Relaxed structures: TiOF2

In TiOF2, every F atom was replaced by H, Cl or Br. Each began in the structure of TiOF2, and the atoms and the lattice relaxed within its symmetry.

TiOF2 (P4/mmm), unstable to distortion according to a learned potential, relaxed in LDA (VASP):
{"group": "P4/mmm", "cell": {"a": 3.856, "c": 3.645}, "sites": [["F", "2f", 0, 0.5, 0], ["O", "1b", 0, 0, 0.5], ["Ti", "1a", 0, 0, 0]]}

TiOH2 (P4/mmm), unstable to distortion according to a learned potential, relaxed in LDA (VASP):
{"group": "P4/mmm", "cell": {"a": 3.629, "c": 3.638}, "sites": [["H", "2f", 0, 0.5, 0], ["O", "1b", 0, 0, 0.5], ["Ti", "1a", 0, 0, 0]]}

TiOCl2 (P4/mmm), unstable to distortion according to a learned potential, relaxed in LDA (VASP):
{"group": "P4/mmm", "cell": {"a": 4.752, "c": 3.636}, "sites": [["Cl", "2f", 0, 0.5, 0], ["O", "1b", 0, 0, 0.5], ["Ti", "1a", 0, 0, 0]]}

TiOBr2 (P4/mmm), unstable to distortion according to a learned potential, relaxed in LDA (VASP):
{"group": "P4/mmm", "cell": {"a": 5.051, "c": 3.644}, "sites": [["Br", "2f", 0, 0.5, 0], ["O", "1b", 0, 0, 0.5], ["Ti", "1a", 0, 0, 0]]}
